Relaxed structures: VCo3

In VCo3, one V atom in 8 was replaced by Cr, Fe or Hf. All runs used one cell of 32 atoms, in which the atoms and the lattice relaxed.

VCo3 (Pm-3m), relaxed in r2SCAN+rVV10:
{"group": "Pm-3m", "cell": {"a": 3.466}, "sites": [["Co", "3c", 0, 0.5, 0.5], ["V", "1a", 0, 0, 0]]}

Cr substituting for V in VCo3 (Pm-3m), 1 in 8, relaxed in r2SCAN:
{"group": "Pm-3m", "cell": {"a": 6.943}, "sites": [["Co", "12i", 0, 0.2479, 0.2479], ["Co", "12j", 0.2496, 0.2496, 0.5], ["Cr", "1a", 0, 0, 0], ["V", "1b", 0.5, 0.5, 0.5], ["V", "3c", 0, 0.5, 0.5], ["V", "3d", 0, 0, 0.5]]}

Cr substituting for V in VCo3 (Pm-3m), 1 in 8, relaxed in PBEsol:
{"group": "Pm-3m", "cell": {"a": 6.924}, "sites": [["Co", "12i", 0, 0.2478, 0.2478], ["Co", "12j", 0.2496, 0.2496, 0.5], ["Cr", "1a", 0, 0, 0], ["V", "1b", 0.5, 0.5, 0.5], ["V", "3c", 0, 0.5, 0.5], ["V", "3d", 0, 0, 0.5]]}

Cr substituting for V in VCo3 (Pm-3m), 1 in 8, relaxed in r2SCAN+rVV10:
{"group": "Pm-3m", "cell": {"a": 6.924}, "sites": [["Co", "12i", 0, 0.2479, 0.2479], ["Co", "12j", 0.2496, 0.2496, 0.5], ["Cr", "1a", 0, 0, 0], ["V", "1b", 0.5, 0.5, 0.5], ["V", "3c", 0, 0.5, 0.5], ["V", "3d", 0, 0, 0.5]]}

Fe substituting for V in VCo3 (Pm-3m), 1 in 8, spin-polarized, relaxed in r2SCAN (doubtful):
{"group": "Pm-3m", "cell": {"a": 7.036}, "sites": [["Co", "12i", 0, 0.2497, 0.2497], ["Co", "12j", 0.2499, 0.2499, 0.5], ["Fe", "1a", 0, 0, 0], ["V", "1b", 0.5, 0.5, 0.5], ["V", "3c", 0, 0.5, 0.5], ["V", "3d", 0, 0, 0.5]]}

Fe substituting for V in VCo3 (Pm-3m), 1 in 8, spin-polarized, relaxed in PBEsol:
{"group": "Pm-3m", "cell": {"a": 6.925}, "sites": [["Co", "12i", 0, 0.2491, 0.2491], ["Co", "12j", 0.25, 0.25, 0.5], ["Fe", "1a", 0, 0, 0], ["V", "1b", 0.5, 0.5, 0.5], ["V", "3c", 0, 0.5, 0.5], ["V", "3d", 0, 0, 0.5]]}

Fe substituting for V in VCo3 (Pm-3m), 1 in 8, spin-polarized, relaxed in r2SCAN+rVV10 (doubtful):
{"group": "Pm-3m", "cell": {"a": 7.013}, "sites": [["Co", "12i", 0, 0.2497, 0.2497], ["Co", "12j", 0.2498, 0.2498, 0.5], ["Fe", "1a", 0, 0, 0], ["V", "1b", 0.5, 0.5, 0.5], ["V", "3c", 0, 0.5, 0.5], ["V", "3d", 0, 0, 0.5]]}

Hf substituting for V in VCo3 (Pm-3m), 1 in 8, relaxed in r2SCAN:
{"group": "Pm-3m", "cell": {"a": 7.001}, "sites": [["Co", "12i", 0, 0.2578, 0.2578], ["Co", "12j", 0.2514, 0.2514, 0.5], ["Hf", "1a", 0, 0, 0], ["V", "1b", 0.5, 0.5, 0.5], ["V", "3c", 0, 0.5, 0.5], ["V", "3d", 0, 0, 0.5]]}

Hf substituting for V in VCo3 (Pm-3m), 1 in 8, relaxed in PBEsol:
{"group": "Pm-3m", "cell": {"a": 6.98}, "sites": [["Co", "12i", 0, 0.2579, 0.2579], ["Co", "12j", 0.2514, 0.2514, 0.5], ["Hf", "1a", 0, 0, 0], ["V", "1b", 0.5, 0.5, 0.5], ["V", "3c", 0, 0.5, 0.5], ["V", "3d", 0, 0, 0.5]]}

Hf substituting for V in VCo3 (Pm-3m), 1 in 8, relaxed in r2SCAN+rVV10:
{"group": "Pm-3m", "cell": {"a": 6.981}, "sites": [["Co", "12i", 0, 0.2577, 0.2577], ["Co", "12j", 0.2514, 0.2514, 0.5], ["Hf", "1a", 0, 0, 0], ["V", "1b", 0.5, 0.5, 0.5], ["V", "3c", 0, 0.5, 0.5], ["V", "3d", 0, 0, 0.5]]}
